Relaxed structures: Na2S

In Na2S, a fraction x of the S atoms was replaced by Se. Every composition used one cell of 12 atoms with 4 of these sites, and the atoms and the lattice relaxed.

Na2S (Fm-3m), relaxed in revPBE (GPAW):
{"group": "Fm-3m", "cell": {"a": 6.654}, "sites": [["Na", "8c", 0.25, 0.25, 0.25], ["S", "4a", 0, 0, 0]]}

Na4SeS (P4/mmm), relaxed in revPBE (GPAW):
{"group": "P4/mmm", "cell": {"a": 4.804, "c": 6.807}, "sites": [["Na", "4i", 0, 0.5, 0.257], ["S", "1d", 0.5, 0.5, 0.5], ["Se", "1a", 0, 0, 0]]}

Na2Se (Fm-3m), relaxed in revPBE (GPAW):
{"group": "Fm-3m", "cell": {"a": 6.942}, "sites": [["Na", "8c", 0.25, 0.25, 0.25], ["Se", "4a", 0, 0, 0]]}
